Relaxed structures: NiCoAl

Biaxial strain was applied to NiCoAl in the (001) plane. Positive strain is tensile. The atoms and the rest of the lattice relaxed, so that the only stress is the imposed one.

NiCoAl (F-43m), -0.75% biaxial strain in the (001) plane, spin-polarized, relaxed in PBE (Quantum ESPRESSO):
{"group": "I-4m2", "cell": {"a": 3.854, "c": 5.55}, "sites": [["Al", "2c", 0, 0.5, 0.25], ["Co", "2b", 0, 0, 0.5], ["Ni", "2d", 0, 0.5, 0.75]]}

NiCoAl (F-43m), -1.5% biaxial strain in the (001) plane, spin-polarized, relaxed in PBE (Quantum ESPRESSO):
{"group": "I-4m2", "cell": {"a": 3.825, "c": 5.611}, "sites": [["Al", "2c", 0, 0.5, 0.25], ["Co", "2b", 0, 0, 0.5], ["Ni", "2d", 0, 0.5, 0.75]]}

NiCoAl (F-43m), -2.25% biaxial strain in the (001) plane, spin-polarized, relaxed in PBE (Quantum ESPRESSO):
{"group": "I-4m2", "cell": {"a": 3.796, "c": 5.679}, "sites": [["Al", "2c", 0, 0.5, 0.25], ["Co", "2b", 0, 0, 0.5], ["Ni", "2d", 0, 0.5, 0.75]]}

NiCoAl (F-43m), -2.25% biaxial strain in the (001) plane, other dimensions held, spin-polarized, relaxed in PBE (Quantum ESPRESSO):
{"group": "I-4m2", "cell": {"a": 3.796, "c": 5.492}, "sites": [["Al", "2c", 0, 0.5, 0.25], ["Co", "2b", 0, 0, 0.5], ["Ni", "2d", 0, 0.5, 0.75]]}
